Computed properties of Sn5Ge5Si2 (Cm)

The starting structure is that of Sn (Fd-3m), with 5/12 of the Sn replaced by Ge and 1/6 of the Sn replaced by Si in one ordered arrangement.

Structure relaxed by PBE in the program GPAW. Relaxed separately: the machine-learned potential PET-OMat-S and PBEsol (VASP).

Computing times, on virtual CPUs of a shared server
Method | k-points | One run
PBE (GPAW) | 7×4×7 | 4.2 min on 8 CPUs
PBEsol (VASP) | 7×4×7 | not given
PET-OMat-S | n/a | under 1 s on 1 CPU
One run is the wall time to compute the 12-atom cell from scratch, at fixed geometry with those k-points, plus any analysis of its bands, orbitals and charges, which differs between methods.

The density of states is a broadened average over interpolated bands, and can be 20% or more from the value at the Fermi level itself.

The crystal is monoclinic (Cm). Its primitive cell in POSCAR format:
Sn5Ge5Si2
1.0
0 4.2708 0
-1.9945 0 8.4179
9.355 -2.1354 0.0001
Si Ge Sn
2 5 5
Direct
0.1612 0.068 0.3225
0.5904 0.0323 0.1808
0.8254 0.9314 0.6508
0.2492 0.8968 0.4985
0.5014 0.7742 0.0027
0.9139 0.1952 0.8278
0.8412 0.4052 0.6824
0.1749 0.597 0.3499
0.5765 0.5494 0.153
0.9126 0.7199 0.8252
0.5006 0.2275 0.0012
0.2527 0.3532 0.5054

At 0 K, PET-OMat-S finds no imaginary vibration in a supercell of 24 atoms. In PBE it is unstable against its elements.

Method | Formation energy (eV/atom) | Volume per atom (Å³) | Bulk modulus (GPa) | Density of states within 0.4 eV of E_F (states/eV per atom)
PBE | 0.078 | 28.03 | n/a | 0.11
PET-OMat-S | 0.080 | 28.08 | 48 | n/a
PBEsol | 0.074 | 27.07 | n/a | 0.11

It has no band gap in PBE.